Relaxed structures: TiSiO4

Films of TiSiO4 were cut with (010) or (100) faces. Each has the bulk's composition, and bare surfaces. Indices refer to the conventional cell of the ordered crystal (Cmmm). The in-plane lattice was held at the bulk's, and all atoms relaxed.

The (010) surface of TiSiO4 (Cmmm), 9.5 Å film, relaxed in PBEsol (GPAW):
18
Lattice="2.7929 0 0 0 6.2523 0 0 0 21.6233" pbc="T T F"
O 0 3.126 6.482
O 1.396 1.25 7.522
Si 1.396 3.126 7.486
O 1.396 5.002 7.522
Ti 0 0 7.796
O 0 3.126 8.824
O 0 0 9.659
Si 1.396 0 10.812
O 1.396 1.776 10.812
Ti 0 3.126 10.812
O 1.396 4.476 10.812
O 0 0 11.964
O 0 3.126 12.8
Ti 0 0 13.827
O 1.396 1.25 14.101
Si 1.396 3.126 14.138
O 1.396 5.002 14.101
O 0 3.126 15.142
